Relaxed structures: SrCuSeF

Films of SrCuSeF with (100) faces were cut to different thicknesses. Each has the bulk's composition, and bare surfaces. The in-plane lattice was held at the bulk's, and all atoms relaxed.

SrCuSeF (P4/nmm), relaxed in HSE06 (VASP):
{"group": "P4/nmm", "origin": 2, "cell": {"a": 4.074, "c": 8.902}, "sites": [["Cu", "2b", 0.25, 0.75, 0.5], ["F", "2a", 0.25, 0.75, 0], ["Se", "2c", 0.25, 0.25, 0.3312], ["Sr", "2c", 0.25, 0.25, 0.8398]]}

The (100) surface of SrCuSeF (P4/nmm), 4.0 Å film, relaxed in HSE06 (VASP):
8
Lattice="4.0745 0 0 0 8.9028 0 0 0 15.0108" pbc="T T F"
Se 0 3.42 5.984
F 2.037 8.296 6.65
Cu 2.037 4.488 6.761
Sr 0 7.283 7.46
Sr 2.037 1.62 7.55
Cu 0 4.415 8.25
F 0 0.607 8.361
Se 2.037 5.483 9.027

The (100) surface of SrCuSeF (P4/nmm), 4.0 Å film, relaxed in PBEsol (GPAW):
8
Lattice="4.0236 0 0 0 8.7264 0 0 0 15.0108" pbc="T T F"
Se 0 3.384 5.94
F 2.012 8.154 6.634
Cu 2.012 4.396 6.803
Sr 0 7.119 7.392
Sr 2.012 1.607 7.619
Cu 0 4.331 8.208
F 0 0.573 8.377
Se 2.012 5.343 9.071

The (100) surface of SrCuSeF (P4/nmm), 4.0 Å film, relaxed in r2SCAN (VASP):
8
Lattice="4.0541 0 0 0 8.8492 0 0 0 15.0108" pbc="T T F"
Se 0 3.41 5.96
F 2.027 8.275 6.63
Cu 2.027 4.44 6.811
Sr 0 7.229 7.393
Sr 2.027 1.62 7.618
Cu 0 4.41 8.2
F 0 0.574 8.381
Se 2.027 5.439 9.051

The (100) surface of SrCuSeF (P4/nmm), 6.0 Å film, relaxed in HSE06 (VASP):
12
Lattice="4.0745 0 0 0 8.9028 0 0 0 17.0216" pbc="T T F"
Se 0 3.256 6.289
F 2.037 8.662 6.343
Sr 0 7.501 6.599
Cu 2.037 4.309 6.914
F 0 0.124 8.511
Sr 2.037 1.497 8.511
Cu 0 4.107 8.511
Se 2.037 6.186 8.511
Cu 2.037 4.309 10.108
Sr 0 7.501 10.422
Se 0 3.256 10.733
F 2.037 8.662 10.679

The (100) surface of SrCuSeF (P4/nmm), 6.0 Å film, relaxed in PBEsol (GPAW):
12
Lattice="4.0236 0 0 0 8.7264 0 0 0 17.0216" pbc="T T F"
Se 0 3.242 6.259
F 2.012 8.511 6.374
Sr 0 7.304 6.591
Cu 2.012 4.239 6.993
F 0 0.093 8.511
Sr 2.012 1.426 8.511
Cu 0 3.98 8.511
Se 2.012 6.102 8.511
Cu 2.012 4.239 10.028
Sr 0 7.304 10.431
F 2.012 8.511 10.648
Se 0 3.242 10.762

The (100) surface of SrCuSeF (P4/nmm), 6.0 Å film, relaxed in r2SCAN (VASP):
12
Lattice="4.0541 0 0 0 8.8492 0 0 0 17.0216" pbc="T T F"
Se 0 3.296 6.258
F 2.027 8.651 6.386
Sr 0 7.427 6.583
Cu 2.027 4.292 7.003
F 0 0.093 8.511
Sr 2.027 1.428 8.511
Cu 0 3.977 8.511
Se 2.027 6.183 8.511
Cu 2.027 4.292 10.019
Sr 0 7.427 10.439
F 2.027 8.651 10.635
Se 0 3.296 10.764

The (100) surface of SrCuSeF (P4/nmm), 8.0 Å film, relaxed in HSE06 (VASP):
16
Lattice="4.0745 0 0 0 8.9028 0 0 0 19.0325" pbc="T T F"
F 2.037 8.334 6.004
Se 0 3.876 6.22
Sr 0 7.21 6.583
Cu 2.037 4.664 7.16
Sr 2.037 1.573 7.59
F 0 0.376 7.726
Cu 0 4.572 8.711
Se 2.037 6.334 8.915
Se 0 2.569 10.117
Cu 2.037 4.331 10.322
F 2.037 8.527 11.306
Sr 0 7.33 11.442
Cu 0 4.239 11.872
Sr 2.037 1.693 12.449
Se 2.037 5.027 12.813
F 0 0.568 13.028

The (100) surface of SrCuSeF (P4/nmm), 8.0 Å film, relaxed in PBEsol (GPAW):
16
Lattice="4.0236 0 0 0 8.7264 0 0 0 19.0325" pbc="T T F"
F 2.012 8.178 6.014
Se 0 3.762 6.285
Sr 0 7.024 6.565
Cu 2.012 4.534 7.279
Sr 2.012 1.491 7.668
F 0 0.285 7.808
Cu 0 4.486 8.766
Se 2.012 6.264 8.924
Se 0 2.462 10.109
Cu 2.012 4.24 10.267
F 2.012 8.442 11.224
Sr 0 7.236 11.364
Cu 0 4.192 11.754
Sr 2.012 1.703 12.468
Se 2.012 4.964 12.747
F 0 0.549 13.018

The (100) surface of SrCuSeF (P4/nmm), 8.0 Å film, relaxed in r2SCAN (VASP):
16
Lattice="4.0541 0 0 0 8.8492 0 0 0 19.0325" pbc="T T F"
F 2.027 8.29 6.001
Se 0 3.825 6.282
Sr 0 7.124 6.552
Cu 2.027 4.595 7.282
Sr 2.027 1.503 7.646
F 0 0.295 7.776
Cu 0 4.492 8.76
Se 2.027 6.353 8.907
Se 0 2.497 10.125
Cu 2.027 4.357 10.272
F 2.027 8.555 11.257
Sr 0 7.346 11.386
Cu 0 4.254 11.751
Sr 2.027 1.725 12.48
Se 2.027 5.024 12.75
F 0 0.559 13.031
